Relaxed structures: FePtPd2Ni4

One point defect at a time was put into FePtPd2Ni4: Fe-on-Ni antisite (next to 4 Ni, 4 Pd and 4 Pt); Pt-on-Pd antisite; Fe-on-Pt antisite. The perfect cell has 32 atoms. Its lattice was held, and the atoms relaxed.

FePtPd2Ni4 (Pmmm), spin-polarized, relaxed in PBEsol:
{"group": "Pmmm", "cell": {"a": 3.572, "b": 3.71, "c": 7.408}, "sites": [["Fe", "1a", 0, 0, 0], ["Ni", "1f", 0.5, 0.5, 0], ["Ni", "1h", 0.5, 0.5, 0.5], ["Ni", "2s", 0.5, 0, 0.2381], ["Pd", "2r", 0, 0.5, 0.2399], ["Pt", "1c", 0, 0, 0.5]]}

A neutral Fe-on-Ni antisite (next to 4 Ni, 4 Pd and 4 Pt) in FePtPd2Ni4 (Pmmm), 32-atom cell, spin-polarized, relaxed in PBEsol:
{"group": "Fmmm", "cell": {"a": 7.42, "b": 14.287, "c": 14.816}, "sites": [["Fe", "4a", 0, 0, 0], ["Fe", "16k", 0.25, 0.1251, 0.25], ["Ni", "4b", 0, 0, 0.5], ["Ni", "8c", 0, 0.25, 0.25], ["Ni", "8h", 0, 0.2494, 0], ["Ni", "8i", 0, 0, 0.2498], ["Ni", "16j", 0.25, 0.25, 0.1306], ["Ni", "16n", 0.2493, 0, 0.3686], ["Pd", "16m", 0, 0.1251, 0.37], ["Pd", "16m", 0, 0.1251, 0.1303], ["Pt", "16o", 0.2498, 0.1245, 0]]}

A neutral Pt-on-Pd antisite in FePtPd2Ni4 (Pmmm), 32-atom cell, spin-polarized, relaxed in PBEsol:
{"group": "Fmm2", "cell": {"a": 7.42, "b": 14.287, "c": 14.816}, "sites": [["Fe", "8b", 0.25, 0.25, 0.25], ["Fe", "8d", 0.25, 0, 0.75], ["Ni", "8c", 0, 0.1249, 0.2499], ["Ni", "8c", 0, 0.1251, 0.75], ["Ni", "8c", 0, 0.1251, 0.5003], ["Ni", "8c", 0, 0.1252, 0.9995], ["Ni", "16e", 0.2492, 0.125, 0.869], ["Ni", "16e", 0.2499, 0.125, 0.131], ["Pd", "4a", 0, 0, 0.1302], ["Pd", "4a", 0, 0, 0.3699], ["Pd", "4a", 0, 0, 0.6297], ["Pd", "8c", 0, 0.2491, 0.37], ["Pd", "8c", 0, 0.25, 0.1302], ["Pt", "4a", 0, 0, 0.8698], ["Pt", "8b", 0.25, 0.25, 0.0001], ["Pt", "8d", 0.2496, 0, 0.5003]]}

A neutral Fe-on-Pt antisite in FePtPd2Ni4 (Pmmm), 32-atom cell, spin-polarized, relaxed in PBEsol:
{"group": "Fmmm", "cell": {"a": 7.42, "b": 14.287, "c": 14.816}, "sites": [["Fe", "4a", 0, 0, 0], ["Fe", "8c", 0, 0.25, 0.25], ["Fe", "8i", 0, 0, 0.2492], ["Ni", "16k", 0.25, 0.1238, 0.25], ["Ni", "16m", 0, 0.1238, 0.3688], ["Ni", "16m", 0, 0.1248, 0.1283], ["Ni", "16o", 0.2425, 0.1236, 0], ["Pd", "16j", 0.25, 0.25, 0.13], ["Pd", "16n", 0.2447, 0, 0.1275], ["Pt", "4b", 0, 0, 0.5], ["Pt", "8h", 0, 0.248, 0.5]]}
